Relaxed structures: Ga3AsSb2

In Ga3AsSb2, one Sb atom in 8 (site 2 of 2) was replaced by P, S or Se. All runs used one cell of 24 atoms, in which the atoms and the lattice relaxed.

P substituting for Sb (site 2 of 2) in Ga3AsSb2 (P3m1), 1 in 8, relaxed in PBEsol (VASP):
{"group": "P3m1", "cell": {"a": 8.361, "c": 10.226}, "sites": [["As", "1b", "1/3", "2/3", 0.0898], ["As", "3d", 0.3296, 0.1648, 0.0778], ["Ga", "1a", 0, 0, 0.9934], ["Ga", "1b", "1/3", "2/3", 0.3312], ["Ga", "1c", "2/3", "1/3", 0.6641], ["Ga", "3d", 0.0004, 0.5002, 0.0128], ["Ga", "3d", 0.1554, 0.3107, 0.6739], ["Ga", "3d", 0.33, 0.165, 0.3168], ["P", "1a", 0, 0, 0.7566], ["Sb", "1c", "2/3", "1/3", 0.4056], ["Sb", "3d", 0.0009, 0.5005, 0.7556], ["Sb", "3d", 0.1641, 0.3282, 0.4163]]}

S substituting for Sb (site 2 of 2) in Ga3AsSb2 (P3m1), 1 in 8, relaxed in PBEsol (VASP):
{"group": "P3m1", "cell": {"a": 8.405, "c": 10.263}, "sites": [["As", "1b", "1/3", "2/3", 0.0904], ["As", "3d", 0.3321, 0.166, 0.0769], ["Ga", "1a", 0, 0, 0.0028], ["Ga", "1b", "1/3", "2/3", 0.3324], ["Ga", "1c", "2/3", "1/3", 0.6616], ["Ga", "3d", 0.0025, 0.5012, 0.0135], ["Ga", "3d", 0.1597, 0.3195, 0.6721], ["Ga", "3d", 0.3306, 0.1653, 0.3161], ["S", "1a", 0, 0, 0.7597], ["Sb", "1c", "2/3", "1/3", 0.4037], ["Sb", "3d", 0.1638, 0.3276, 0.4148], ["Sb", "3d", 0.5007, 0.0014, 0.7564]]}

Se substituting for Sb (site 2 of 2) in Ga3AsSb2 (P3m1), 1 in 8, relaxed in PBEsol (VASP):
{"group": "P3m1", "cell": {"a": 8.431, "c": 10.324}, "sites": [["As", "1b", "1/3", "2/3", 0.0885], ["As", "3d", 0.3335, 0.1668, 0.0791], ["Ga", "1a", 0, 0, 0.0109], ["Ga", "1b", "1/3", "2/3", 0.328], ["Ga", "1c", "2/3", "1/3", 0.662], ["Ga", "3d", 0.0023, 0.5012, 0.0146], ["Ga", "3d", 0.165, 0.3299, 0.6678], ["Ga", "3d", 0.3322, 0.1661, 0.3171], ["Sb", "1c", "2/3", "1/3", 0.406], ["Sb", "3d", 0.1647, 0.3293, 0.4122], ["Sb", "3d", 0.5013, 0.0026, 0.7579], ["Se", "1a", 0, 0, 0.7579]]}
